Relaxed structures: MnGa6

In MnGa6, one Ga atom in 24 (site 2 of 3) was replaced by Li, Zn or Cd. All runs used one cell of 28 atoms, in which the atoms and the lattice relaxed.

MnGa6 (Cmcm), relaxed in r2SCAN:
{"group": "Cmcm", "cell": {"a": 7.488, "b": 6.497, "c": 8.875}, "sites": [["Ga", "8e", 0.1728, 0, 0], ["Ga", "8f", 0, 0.3763, 0.1033], ["Ga", "8g", 0.1831, 0.2677, 0.75], ["Mn", "4c", 0, 0.0594, 0.25]]}

Li substituting for Ga (site 2 of 3) in MnGa6 (Cmcm), 1 in 24, spin-polarized, relaxed in r2SCAN (doubtful):
28
Lattice="0 6.658 -0.0668 -7.6017 0 0 3.8009 -3.4214 9.018" pbc="T T T"
Ga -5.164 3.435 0.006
Ga -2.438 3.435 0.006
Li -3.801 5.697 0.7
Ga 0 2.507 0.901
Mn 0 0.331 2.249
Ga -5.185 1.429 2.182
Ga -2.416 1.429 2.182
Ga -6.154 4.867 2.164
Ga -1.448 4.867 2.164
Mn -3.801 3.58 2.259
Ga -3.801 -0.772 3.379
Ga 0 2.559 3.502
Ga -1.316 -0.064 4.511
Ga 1.316 -0.064 4.511
Ga -5.14 3.275 4.454
Ga -2.462 3.275 4.454
Ga -3.801 0.751 5.354
Ga 0 3.943 5.601
Ga -2.39 -1.601 6.748
Ga 2.39 -1.601 6.748
Mn 0 -0.424 6.748
Mn -3.801 2.901 6.698
Ga -1.386 1.744 6.763
Ga 1.386 1.744 6.763
Ga -3.801 0.662 7.96
Ga 0 -2.365 8.388
Ga -2.452 3.215 8.927
Ga 2.452 3.215 8.927

Li substituting for Ga (site 2 of 3) in MnGa6 (Cmcm), 1 in 24, spin-polarized, relaxed in PBEsol:
28
Lattice="0 6.4481 -0.0541 -7.4521 0 0 3.7261 -3.298 8.8602" pbc="T T T"
Ga -4.996 3.275 0.015
Ga -2.456 3.275 0.015
Li -3.726 5.549 0.758
Ga 0 2.419 0.893
Ga -6.034 4.7 2.113
Ga -1.418 4.7 2.113
Mn 0 0.343 2.201
Ga -5.081 1.393 2.18
Ga -2.371 1.393 2.18
Mn -3.726 3.484 2.242
Ga -3.726 -0.784 3.341
Ga 0 2.419 3.476
Ga -1.271 -0.042 4.426
Ga 1.271 -0.042 4.426
Ga -5.002 3.178 4.395
Ga -2.45 3.178 4.395
Ga -3.726 0.718 5.299
Ga 0 3.927 5.395
Ga -2.352 -1.518 6.646
Ga 2.352 -1.518 6.646
Mn 0 -0.403 6.629
Ga -1.361 1.72 6.637
Ga 1.361 1.72 6.637
Mn -3.726 2.798 6.603
Ga -3.726 0.731 7.896
Ga 0 -2.407 8.093
Ga -2.42 -3.277 8.844
Ga 2.42 -3.277 8.844

Zn substituting for Ga (site 2 of 3) in MnGa6 (Cmcm), 1 in 24, relaxed in r2SCAN:
28
Lattice="0 6.4815 -0.0116 -7.4862 0 0 3.7431 -3.2566 8.8702" pbc="T T T"
Ga -5.028 3.292 0.015
Ga -2.459 3.292 0.015
Zn -3.743 5.635 0.835
Ga 0 2.448 0.92
Mn 0 0.377 2.216
Ga -5.116 1.477 2.21
Ga -2.37 1.477 2.21
Mn -3.743 3.581 2.243
Ga -6.088 4.751 2.189
Ga -1.399 4.751 2.189
Ga -3.743 -0.75 3.408
Ga 0 2.463 3.499
Ga -1.283 -0.019 4.436
Ga 1.283 -0.019 4.436
Ga -5.026 3.236 4.427
Ga -2.46 3.236 4.427
Ga -3.743 0.751 5.345
Ga 0 3.97 5.418
Mn 0 -0.393 6.647
Ga -1.375 1.732 6.644
Ga 1.375 1.732 6.644
Mn -3.743 2.838 6.641
Ga -2.364 -1.521 6.657
Ga 2.364 -1.521 6.657
Ga -3.743 0.767 7.93
Ga 0 -2.391 8.044
Ga -2.444 3.22 8.854
Ga 2.444 3.22 8.854

Zn substituting for Ga (site 2 of 3) in MnGa6 (Cmcm), 1 in 24, relaxed in PBEsol:
28
Lattice="0 6.4456 -0.0107 -7.4702 0 0 3.7351 -3.2375 8.8538" pbc="T T T"
Ga -5.016 3.275 0.012
Ga -2.454 3.275 0.012
Zn -3.735 5.598 0.833
Ga 0 2.413 0.906
Mn 0 0.364 2.212
Ga -5.101 1.452 2.206
Ga -2.369 1.452 2.206
Mn -3.735 3.553 2.234
Ga -6.085 4.699 2.187
Ga -1.386 4.699 2.187
Ga -3.735 -0.768 3.412
Ga 0 2.425 3.507
Ga -1.282 -0.024 4.429
Ga 1.282 -0.024 4.429
Ga -5.016 3.225 4.418
Ga -2.455 3.225 4.418
Ga -3.735 0.772 5.321
Ga 0 3.971 5.397
Ga -2.365 -1.489 6.649
Ga 2.365 -1.489 6.649
Mn 0 -0.382 6.638
Ga -1.365 1.743 6.628
Ga 1.365 1.743 6.628
Mn -3.735 2.834 6.63
Ga -3.735 0.782 7.925
Ga 0 -2.365 8.037
Ga -2.437 3.2 8.841
Ga 2.437 3.2 8.841

Cd substituting for Ga (site 2 of 3) in MnGa6 (Cmcm), 1 in 24, relaxed in r2SCAN:
28
Lattice="0 6.518 -0.0463 -7.5242 0 0 3.7621 -3.3223 8.9596" pbc="T T T"
Ga -5.055 3.196 -0.004
Ga -2.469 3.196 -0.004
Cd -3.762 5.681 0.768
Ga 0 2.511 0.969
Mn 0 0.376 2.23
Ga -6.132 4.757 2.181
Ga -1.392 4.757 2.181
Ga -5.153 1.466 2.273
Ga -2.371 1.466 2.273
Mn -3.762 3.529 2.284
Ga -3.762 -0.843 3.525
Ga 0 2.402 3.561
Ga -1.293 -0.035 4.465
Ga 1.293 -0.035 4.465
Ga -5.05 3.211 4.469
Ga -2.474 3.211 4.469
Ga 0 4.038 5.336
Ga -3.762 0.74 5.399
Ga -2.39 -1.54 6.687
Ga 2.39 -1.54 6.687
Mn 0 -0.405 6.666
Ga -1.395 1.7 6.71
Ga 1.395 1.7 6.71
Mn -3.762 2.822 6.695
Ga 0 -2.447 7.946
Ga -3.762 0.751 8.01
Ga -2.488 -3.222 8.941
Ga 2.488 -3.222 8.941

Cd substituting for Ga (site 2 of 3) in MnGa6 (Cmcm), 1 in 24, relaxed in PBEsol:
28
Lattice="0 6.4857 -0.0414 -7.5053 0 0 3.7527 -3.2994 8.9304" pbc="T T T"
Ga -5.039 3.197 -0.004
Ga -2.466 3.197 -0.004
Cd -3.753 5.665 0.786
Ga 0 2.471 0.953
Mn 0 0.363 2.221
Ga -6.124 4.709 2.181
Ga -1.381 4.709 2.181
Ga -5.137 1.446 2.259
Ga -2.368 1.446 2.259
Mn -3.753 3.509 2.275
Ga -3.753 -0.865 3.536
Ga 0 2.372 3.563
Ga -1.293 -0.031 4.45
Ga 1.293 -0.031 4.45
Ga -5.04 3.199 4.458
Ga -2.465 3.199 4.458
Ga 0 4.046 5.305
Ga -3.753 0.763 5.371
Mn 0 -0.391 6.649
Ga -2.39 -1.51 6.671
Ga 2.39 -1.51 6.671
Ga -1.382 1.718 6.684
Ga 1.382 1.718 6.684
Mn -3.753 2.821 6.677
Ga 0 -2.424 7.924
Ga -3.753 0.771 8.002
Ga -2.479 -3.218 8.913
Ga 2.479 -3.218 8.913
